Relaxed structures: Li8Pt8ZnGa15

A second Zn atom was put on Ga sites at different distances from the first, in Zn-doped LiPtGa2. All runs used one cell of 32 atoms, in which the atoms and the lattice relaxed.

Li8Pt8ZnGa15 (F-43m), relaxed in PBEsol (GPAW):
{"group": "F-43m", "cell": {"a": 12.194}, "sites": [["Ga", "4b", 0, 0, 0.5], ["Ga", "4c", 0.25, 0.25, 0.25], ["Ga", "4d", 0.25, 0.25, 0.75], ["Ga", "24f", 0, 0, 0.2478], ["Ga", "24g", 0.0003, 0.25, 0.25], ["Li", "16e", 0.1238, 0.1238, 0.1238], ["Li", "16e", 0.1245, 0.1245, 0.6245], ["Pt", "16e", 0.1247, 0.1247, 0.3753], ["Pt", "16e", 0.1261, 0.1261, 0.8739], ["Zn", "4a", 0, 0, 0]]}

Li4Pt4ZnGa7 (Immm), close pair, relaxed in PBEsol (GPAW):
{"group": "Immm", "cell": {"a": 8.602, "b": 8.603, "c": 12.222}, "sites": [["Ga", "4i", 0, 0, 0.1252], ["Ga", "4i", 0, 0, 0.3753], ["Ga", "4j", 0, 0.5, 0.3732], ["Ga", "16o", 0.2481, 0.2526, 0.125], ["Li", "4e", 0.2481, 0.5, 0.5], ["Li", "4f", 0.2447, 0.5, 0], ["Li", "8l", 0, 0.2531, 0.2493], ["Pt", "4g", 0, 0.2456, 0], ["Pt", "4h", 0, 0.2504, 0.5], ["Pt", "8m", 0.248, 0, 0.2484], ["Zn", "4j", 0, 0.5, 0.1233]]}

Li4Pt4ZnGa7 (Amm2), middle pair, relaxed in PBEsol (GPAW):
{"group": "Amm2", "cell": {"a": 4.304, "b": 8.61, "c": 12.198}, "sites": [["Ga", "2b", 0.5, 0, 0.3728], ["Ga", "2b", 0.5, 0, 0.6255], ["Ga", "2b", 0.5, 0, 0.8774], ["Ga", "4d", 0, 0.2459, 0.1249], ["Ga", "4d", 0, 0.2494, 0.875], ["Li", "2a", 0, 0, 0.0023], ["Li", "2a", 0, 0, 0.5009], ["Li", "4e", 0.5, 0.2485, 0.2483], ["Pt", "2a", 0, 0, 0.2522], ["Pt", "2a", 0, 0, 0.75], ["Pt", "4e", 0.5, 0.247, 0.499], ["Zn", "2b", 0.5, 0, 0.1244]]}

Li4Pt4ZnGa7 (Fd-3m), far pair, relaxed in PBEsol (GPAW):
{"group": "Fd-3m", "origin": 2, "cell": {"a": 12.177}, "sites": [["Ga", "8b", 0.125, 0.125, 0.625], ["Ga", "48f", 0.1226, 0.375, 0.375], ["Li", "16c", 0, 0, 0], ["Li", "16d", 0, 0, 0.5], ["Pt", "32e", 0.0012, 0.0012, 0.7488], ["Zn", "8a", 0.125, 0.125, 0.125]]}
